BiAsS2I2 (Pmc21)

BiAsS2I2 was derived from BiSbS2I2 (Pmc21; itself made from SbSeI by substitution) by replacing Sb by As.

Method
PBE+D3(BJ): plane-wave DFT (VASP), gave the structure
HSE06@PBE: hybrid DFT (GPAW), at the PBE+D3(BJ) geometry
PET-OMat-S+D3(BJ): machine-learned potential, relaxed for itself

Computing times, on virtual CPUs of a shared server
Method | k-points | One run
PBE+D3(BJ) (VASP) | 7×3×3 | not given
GLLB-SC (GPAW) | 7×3×3 | 2.3 min on 2 CPUs
HSE06@PBE (GPAW) | 4×2×2 | 2.6 min on 4 CPUs
PET-OMat-S+D3(BJ) | n/a | under 1 s on 1 CPU
One run is the wall time to compute the 12-atom cell from scratch, at fixed geometry with those k-points, plus any analysis of its bands, orbitals and charges, which differs between methods.

A machine-learned potential finds that this structure, once disturbed, distorts and gains at least 7 meV per atom. Spin-orbit coupling is left out of the properties listed below, though the crystal holds Bi and I. The formation energy's elemental references include the I2 molecule and the S8 molecule. In PBE+D3(BJ), the conduction edge lies off the points of symmetry and was only roughly located, which at times puts the electron mass 10% or more off.

Properties
Method | Band gap (eV) | Formation energy (eV/atom) | Volume per atom (Å³) | Harmonic-mean electron mass (m_e)
PBE+D3(BJ) | 1.41 | −0.483 | 28.35 | 0.402
HSE06@PBE | 2.10 | n/a | n/a | n/a
PET-OMat-S+D3(BJ) | n/a | −0.483 | 28.47 | n/a

In PBE+D3(BJ) the gap is indirect; the valence edge is mainly I p and S p; the conduction edge is mainly As p and Bi p.

Stability
At 0 K, PET-OMat-S+D3(BJ) finds it unstable, with imaginary vibration at the zone centre (down to 67i cm⁻¹).

Structure
The crystal is orthorhombic (Pmc21). Its primitive cell in POSCAR format:
BiAsS2I2
1.0
3.9882 0 0
0 10.0919 0
0 0 8.4528
S As I Bi
4 2 4 2
Direct
0 0.7878 0.1604
0.5 0.6964 0.8447
0.5 0.3036 0.3447
0 0.2122 0.6604
0.5 0.366 0.6064
0.5 0.634 0.1064
0 0.4356 0.9986
0.5 0.0946 0.0182
0 0.5644 0.4986
0.5 0.9054 0.5182
0 0.1193 0.3717
0 0.8807 0.8717